Relaxed structures: CoNi2Si6

In CoNi2Si6, every Ni atom was replaced by Pd, Ir or Pt. Each began in the structure of CoNi2Si6, and the atoms and the lattice relaxed within its symmetry.

CoIr2Si6 (P-3m1), held on the lattice of CoNi2Si6, relaxed in PBEsol (VASP):
{"group": "P-3m1", "cell": {"a": 3.765, "c": 9.329}, "sites": [["Co", "1b", 0, 0, 0.5], ["Ir", "2d", "1/3", "2/3", 0.8258], ["Si", "2c", 0, 0, 0.2685], ["Si", "2d", "1/3", "2/3", 0.0799], ["Si", "2d", "1/3", "2/3", 0.5685]]}
